Relaxed structures: Cd3TeS2

In Cd3TeS2, every Cd atom was replaced by Zn or Hg. Each began in the structure of Cd3TeS2, and the atoms and the lattice relaxed within its symmetry.

Cd3TeS2 (C2), relaxed in r2SCAN (our DFT code):
{"group": "C2", "cell": {"a": 20.921, "b": 4.252, "c": 7.183, "beta": 109.88}, "sites": [["Cd", "2a", 0, 0.7303, 0], ["Cd", "2b", 0, 0.9994, 0.5], ["Cd", "4c", 0.1636, 0.4312, 0.9046], ["Cd", "4c", 0.1788, 0.9345, 0.417], ["S", "4c", 0.0878, 0.9258, 0.8463], ["S", "4c", 0.2497, 0.1634, 0.7621], ["Te", "4c", 0.083, 0.4303, 0.3508]]}

Cd3TeS2 (C2), relaxed in r2SCAN+rVV10 (our DFT code):
{"group": "C2", "cell": {"a": 20.836, "b": 4.217, "c": 7.129, "beta": 109.85}, "sites": [["Cd", "2a", 0, 0.7254, 0], ["Cd", "2b", 0, 0.9824, 0.5], ["Cd", "4c", 0.1637, 0.4379, 0.8997], ["Cd", "4c", 0.1785, 0.9379, 0.4107], ["S", "4c", 0.0881, 0.9313, 0.8498], ["S", "4c", 0.2493, 0.1571, 0.7617], ["Te", "4c", 0.0825, 0.432, 0.3545]]}

Cd3TeS2 (C2), relaxed in optB88-vdW (CP2K):
{"group": "C2", "cell": {"a": 21.117, "b": 4.302, "c": 7.244, "beta": 109.85}, "sites": [["Cd", "2a", 0, 0.6503, 0], ["Cd", "2b", 0, 0.3259, 0.5], ["Cd", "4c", 0.1635, 0.892, 0.4402], ["Cd", "4c", 0.1792, 0.3752, 0.9721], ["S", "4c", 0.0869, 0.4053, 0.3228], ["S", "4c", 0.2487, 0.1955, 0.7354], ["Te", "4c", 0.0855, 0.8939, 0.8069]]}

Zn3TeS2 (I212121), relaxed in PBEsol (our DFT code):
{"group": "I2_12_12_1", "cell": {"a": 3.971, "b": 6.67, "c": 17.841}, "sites": [["S", "4b", 0.25, 0.4839, 0], ["S", "4c", 0, 0.25, 0.1648], ["Te", "4c", 0, 0.25, 0.663], ["Zn", "4a", 0.17, 0.5, 0.25], ["Zn", "4c", 0, 0.25, 0.4328], ["Zn", "4c", 0, 0.25, 0.9117]]}

Zn3TeS2 (I212121), relaxed in HSE06 (our DFT code):
{"group": "I2_12_12_1", "cell": {"a": 4.016, "b": 6.743, "c": 18.139}, "sites": [["S", "4b", 0.25, 0.014, 0], ["S", "4c", 0, 0.25, 0.8353], ["Te", "4c", 0, 0.25, 0.3367], ["Zn", "4a", 0.1724, 0, 0.75], ["Zn", "4c", 0, 0.25, 0.0879], ["Zn", "4c", 0, 0.25, 0.5684]]}

Hg3TeS2 (C2), relaxed in r2SCAN (our DFT code):
{"group": "C2", "cell": {"a": 21.072, "b": 4.485, "c": 7.869, "beta": 111.92}, "sites": [["Hg", "2a", 0, 0.888, 0], ["Hg", "2b", 0, 0.4142, 0.5], ["Hg", "4c", 0.1641, 0.7816, 0.5166], ["Hg", "4c", 0.1755, 0.3223, 0.0713], ["S", "4c", 0.078, 0.4386, 0.3438], ["S", "4c", 0.2434, 0.133, 0.7084], ["Te", "4c", 0.0935, 0.9234, 0.8481]]}

Hg3TeS2 (C2), relaxed in PBEsol (our DFT code):
{"group": "C2", "cell": {"a": 20.36, "b": 4.381, "c": 7.406, "beta": 109.81}, "sites": [["Hg", "2a", 0, 0.5181, 0], ["Hg", "2b", 0, 0.973, 0.5], ["Hg", "4c", 0.1654, 0.5277, 0.8293], ["Hg", "4c", 0.1737, 0.9941, 0.3022], ["S", "4c", 0.0794, 0.899, 0.8319], ["S", "4c", 0.2448, 0.1673, 0.771], ["Te", "4c", 0.0891, 0.4164, 0.3577]]}

Hg3TeS2 (C2), relaxed in r2SCAN+rVV10 (our DFT code):
{"group": "C2", "cell": {"a": 20.665, "b": 4.386, "c": 7.52, "beta": 110.36}, "sites": [["Hg", "2a", 0, 0.4819, 0], ["Hg", "2b", 0, 0.9558, 0.5], ["Hg", "4c", 0.1643, 0.5345, 0.8239], ["Hg", "4c", 0.1754, 0.0046, 0.2943], ["S", "4c", 0.0789, 0.9009, 0.8268], ["S", "4c", 0.2438, 0.1758, 0.772], ["Te", "4c", 0.0907, 0.4154, 0.3517]]}

Hg3TeS2 (C2), relaxed in HSE06 (our DFT code):
{"group": "C2", "cell": {"a": 21.173, "b": 4.58, "c": 8.249, "beta": 111.97}, "sites": [["Hg", "2a", 0, 0.9066, 0], ["Hg", "2b", 0, 0.4429, 0.5], ["Hg", "4c", 0.1645, 0.7711, 0.5272], ["Hg", "4c", 0.1749, 0.3174, 0.0827], ["S", "4c", 0.0779, 0.4494, 0.3572], ["S", "4c", 0.2443, 0.1118, 0.7036], ["Te", "4c", 0.096, 0.9255, 0.8667]]}

Hg3TeS2 (C2), relaxed in optB88-vdW (CP2K):
{"group": "C2", "cell": {"a": 20.984, "b": 4.471, "c": 7.642, "beta": 110.23}, "sites": [["Hg", "2a", 0, 0.4995, 0], ["Hg", "2b", 0, 0.9745, 0.5], ["Hg", "4c", 0.1652, 0.5265, 0.8326], ["Hg", "4c", 0.1752, 0.0002, 0.2991], ["S", "4c", 0.0796, 0.9033, 0.8324], ["S", "4c", 0.2443, 0.1648, 0.7713], ["Te", "4c", 0.0902, 0.4182, 0.3581]]}

Hg3TeS2 (C2), held on the lattice of Cd3TeS2, relaxed in r2SCAN (our DFT code):
{"group": "C2", "cell": {"a": 20.924, "b": 4.253, "c": 7.182, "beta": 109.9}, "sites": [["Hg", "2a", 0, 0.5059, 0], ["Hg", "2b", 0, 0.9744, 0.5], ["Hg", "4c", 0.1652, 0.5187, 0.8343], ["Hg", "4c", 0.1762, 0.0039, 0.3055], ["S", "4c", 0.0813, 0.906, 0.8386], ["S", "4c", 0.2446, 0.159, 0.7664], ["Te", "4c", 0.0904, 0.4222, 0.3614]]}

Hg3TeS2 (C2), held on the lattice of Cd3TeS2, relaxed in PBEsol (our DFT code):
{"group": "C2", "cell": {"a": 20.592, "b": 4.213, "c": 7.121, "beta": 110.0}, "sites": [["Hg", "2a", 0, 0.5412, 0], ["Hg", "2b", 0, 0.9905, 0.5], ["Hg", "4c", 0.1654, 0.4994, 0.8442], ["Hg", "4c", 0.1762, 0.9991, 0.3158], ["S", "4c", 0.0828, 0.9114, 0.8442], ["S", "4c", 0.2459, 0.1428, 0.7648], ["Te", "4c", 0.0896, 0.4315, 0.3689]]}

Hg3TeS2 (C2), held on the lattice of Cd3TeS2, relaxed in HSE06 (our DFT code):
{"group": "C2", "cell": {"a": 20.921, "b": 4.277, "c": 7.185, "beta": 110.07}, "sites": [["Hg", "2a", 0, 0.5175, 0], ["Hg", "2b", 0, 0.9731, 0.5], ["Hg", "4c", 0.1656, 0.5249, 0.8315], ["Hg", "4c", 0.1753, 0.9963, 0.3068], ["S", "4c", 0.0809, 0.9011, 0.8363], ["S", "4c", 0.2445, 0.1662, 0.7668], ["Te", "4c", 0.0903, 0.4162, 0.3594]]}

Hg3TeS2 (C2), held on the lattice of Cd3TeS2, relaxed in optB88-vdW (CP2K):
{"group": "C2", "cell": {"a": 21.119, "b": 4.301, "c": 7.245, "beta": 109.87}, "sites": [["Hg", "2a", 0, 0.8029, 0], ["Hg", "2b", 0, 0.339, 0.5], ["Hg", "4c", 0.1655, 0.8367, 0.4814], ["Hg", "4c", 0.177, 0.3305, 0.0409], ["S", "4c", 0.0832, 0.4166, 0.3185], ["S", "4c", 0.2455, 0.1963, 0.7271], ["Te", "4c", 0.0906, 0.899, 0.8093]]}
